Orthorhombic EuNiCd4 from first principles

The starting structure is that of EuNiIn4 (Cmcm), with In replaced by Cd.

Method
VASP relaxed the atoms and the lattice in PBE+U, with PBE PAW potentials (Ni_pv, Cd, Eu), a 520 eV cutoff, Gaussian smearing of 0.1 eV, U = 6 eV on Eu f and 6×4×6 k-points along the computed cell's own vectors. The spins are collinear and spin–orbit coupling is left out, so no moment has an orbital part. An atom's moment is the part within a sphere round it, so the atoms' moments needn't add up to the cell's. In a test, a search of spin orders like the one below ended with antiparallel spins for three in four known antiferromagnets, and with parallel ones for seven in eight ferromagnets.

Computing times, on virtual CPUs of a shared Intel Xeon server
Method | k-points | Work | Runs | Total CPU time
PBE+U (VASP) | 6×4×6 | 1 cell of 12 atoms, relaxed | 7 | 55 h
A total includes any relaxation, mostly from another method's geometry, and further runs for band edges, spin states, other properties or references, whose cells and meshes can differ.

The PBE+U formation energy is against the pure elements, each relaxed by the same method, and has no fitted corrections. In a test on known compounds, such values lay typically 0.05 eV per atom from measured enthalpies, and over 0.18 in one case of ten. It doesn't show whether the crystal is stable against other compounds.

Structure
The crystal is orthorhombic, Cmcm (No. 63), with a = 4.401 Å, b = 16.714 Å, c = 7.631 Å. These and the sites are of the conventional cell, and the computed one has 12 atoms.

Element | Site | Position | Spin moment in PBE+U (μB)
Ni | 4c | 0, 0.2381, 3/4 | −0.05
Cd | 8f | 0, 0.3118, 0.0581 | 0.00
Cd | 4c | 0, 0.0782, 3/4 | 0.00
Cd | 4b | 0, 1/2, 0 | 0.00
Eu | 4c | 0, 0.1251, 1/4 | 6.75

Results
Net spin moment of the 12-atom cell: PBE+U gives 14.33 μB
Formation energy: PBE+U gives −0.172 eV/atom
Volume: PBE+U gives 23.39 Å³ per atom

In PBE+U the state given has parallel spins, and no gap or one of under 0.1 eV. Its spins started with sizes of 1.5 μB on Ni and 7 μB on Eu. The crystal was first relaxed from a start with the spin of Eu opposed to those of the 3d metals, and two other patterns of signs were then tried at that geometry. The first state is the one given. The nearest other had antiparallel spins that cancel, and lay within 1 meV per atom of Eu of it, above or below. So small a difference leaves the true order open. The relaxation kept the symmetry of the atoms and their starting spins. Any distortions of under 0.02 Å were then averaged out.